Relaxed structures: CaAu4Ag2

In CaAu4Ag2, every Ag atom was replaced by In, Pt or Hg. Each began in the structure of CaAu4Ag2, and the atoms and the lattice relaxed within its symmetry.

CaAu4Ag2 (I4/mmm), relaxed in PBEsol (VASP):
{"group": "I4/mmm", "cell": {"a": 7.054, "c": 5.33}, "sites": [["Ag", "4d", 0, 0.5, 0.25], ["Au", "8h", 0.197, 0.197, 0.5], ["Ca", "2a", 0, 0, 0]]}

CaAu4In2 (I4/mmm), relaxed in PBEsol (VASP):
{"group": "I4/mmm", "cell": {"a": 7.055, "c": 5.681}, "sites": [["Au", "8h", 0.1972, 0.1972, 0.5], ["Ca", "2a", 0, 0, 0], ["In", "4d", 0, 0.5, 0.25]]}

CaAu4Pt2 (I4/mmm), relaxed in PBEsol (VASP):
{"group": "I4/mmm", "cell": {"a": 6.846, "c": 5.408}, "sites": [["Au", "8h", 0.202, 0.202, 0.5], ["Ca", "2a", 0, 0, 0], ["Pt", "4d", 0, 0.5, 0.25]]}

CaAu4Hg2 (I4/mmm), unstable to distortion according to a learned potential, relaxed in PBEsol (VASP):
{"group": "I4/mmm", "cell": {"a": 7.173, "c": 5.514}, "sites": [["Au", "8h", 0.1936, 0.1936, 0.5], ["Ca", "2a", 0, 0, 0], ["Hg", "4d", 0, 0.5, 0.25]]}

CaAu4In2 (I4/mmm), held on the lattice of CaAu4Ag2, relaxed in r2SCAN (VASP):
{"group": "I4/mmm", "cell": {"a": 7.144, "c": 5.38}, "sites": [["Au", "8h", 0.1957, 0.1957, 0.5], ["Ca", "2a", 0, 0, 0], ["In", "4d", 0, 0.5, 0.25]]}

CaAu4In2 (I4/mmm), held on the lattice of CaAu4Ag2, relaxed in PBEsol (VASP):
{"group": "I4/mmm", "cell": {"a": 7.054, "c": 5.33}, "sites": [["Au", "8h", 0.1956, 0.1956, 0.5], ["Ca", "2a", 0, 0, 0], ["In", "4d", 0, 0.5, 0.25]]}
